Relaxed structures: LaScO3

In LaScO3, every Sc atom was replaced by Al, Ti, Y or In. Each began in the structure of LaScO3, and the atoms and the lattice relaxed within its symmetry.

LaInO3 (P3m1), unstable to distortion according to a learned potential, relaxed in PBEsol (VASP):
{"group": "P3m1", "cell": {"a": 3.736, "c": 5.892}, "sites": [["In", "1a", 0, 0, 0.7301], ["La", "1c", "2/3", "1/3", 0.2074], ["O", "1a", 0, 0, 0.3659], ["O", "1b", "1/3", "2/3", 0.0034], ["O", "1c", "2/3", "1/3", 0.6931]]}
